Relaxed structures: LaCuO3

Biaxial strain was applied to LaCuO3 in the (0001) plane. Positive strain is tensile. The atoms and the rest of the lattice relaxed, so that the only stress is the imposed one.

LaCuO3 (R-3c), relaxed in r2SCAN (VASP):
{"group": "R-3c", "cell": {"a": 5.493, "c": 13.171}, "sites": [["Cu", "6b", 0, 0, 0], ["La", "6a", 0, 0, 0.25], ["O", "18e", 0, 0.45, 0.25]]}

LaCuO3 (R-3c), -1% biaxial strain in the (0001) plane, relaxed in r2SCAN (VASP):
{"group": "R-3c", "cell": {"a": 5.438, "c": 13.286}, "sites": [["Cu", "6b", 0, 0, 0], ["La", "6a", 0, 0, 0.25], ["O", "18e", 0, 0.4546, 0.25]]}

LaCuO3 (R-3c), -1% biaxial strain in the (0001) plane, relaxed in PBEsol (Quantum ESPRESSO):
{"group": "R-3c", "cell": {"a": 5.419, "c": 13.183}, "sites": [["Cu", "6b", 0, 0, 0], ["La", "6a", 0, 0, 0.25], ["O", "18e", 0, 0.4526, 0.25]]}

LaCuO3 (R-3c), -0.5% biaxial strain in the (0001) plane, relaxed in r2SCAN (VASP):
{"group": "R-3c", "cell": {"a": 5.466, "c": 13.228}, "sites": [["Cu", "6b", 0, 0, 0], ["La", "6a", 0, 0, 0.25], ["O", "18e", 0, 0.4522, 0.25]]}

LaCuO3 (R-3c), -0.5% biaxial strain in the (0001) plane, relaxed in PBEsol (Quantum ESPRESSO):
{"group": "R-3c", "cell": {"a": 5.447, "c": 13.122}, "sites": [["Cu", "6b", 0, 0, 0], ["La", "6a", 0, 0, 0.25], ["O", "18e", 0, 0.4501, 0.25]]}

LaCuO3 (R-3c), +0.5% biaxial strain in the (0001) plane, relaxed in r2SCAN (VASP):
{"group": "R-3c", "cell": {"a": 5.521, "c": 13.116}, "sites": [["Cu", "6b", 0, 0, 0], ["La", "6a", 0, 0, 0.25], ["O", "18e", 0, 0.4479, 0.25]]}

LaCuO3 (R-3c), +0.5% biaxial strain in the (0001) plane, relaxed in PBEsol (Quantum ESPRESSO):
{"group": "R-3c", "cell": {"a": 5.501, "c": 13.002}, "sites": [["Cu", "6b", 0, 0, 0], ["La", "6a", 0, 0, 0.25], ["O", "18e", 0, 0.4457, 0.25]]}

LaCuO3 (R-3c), +1% biaxial strain in the (0001) plane, relaxed in r2SCAN (VASP):
{"group": "R-3c", "cell": {"a": 5.548, "c": 13.062}, "sites": [["Cu", "6b", 0, 0, 0], ["La", "6a", 0, 0, 0.25], ["O", "18e", 0, 0.446, 0.25]]}

LaCuO3 (R-3c), +1% biaxial strain in the (0001) plane, relaxed in PBEsol (Quantum ESPRESSO):
{"group": "R-3c", "cell": {"a": 5.529, "c": 12.944}, "sites": [["Cu", "6b", 0, 0, 0], ["La", "6a", 0, 0, 0.25], ["O", "18e", 0, 0.4438, 0.25]]}

LaCuO3 (R-3c), +1% biaxial strain in the (0001) plane, other dimensions held, relaxed in r2SCAN (VASP):
{"group": "R-3c", "cell": {"a": 5.548, "c": 13.172}, "sites": [["Cu", "6b", 0, 0, 0], ["La", "6a", 0, 0, 0.25], ["O", "18e", 0, 0.446, 0.25]]}

LaCuO3 (R-3c), +1% biaxial strain in the (0001) plane, other dimensions held, relaxed in PBEsol (Quantum ESPRESSO):
{"group": "R-3c", "cell": {"a": 5.529, "c": 13.061}, "sites": [["Cu", "6b", 0, 0, 0], ["La", "6a", 0, 0, 0.25], ["O", "18e", 0, 0.4439, 0.25]]}
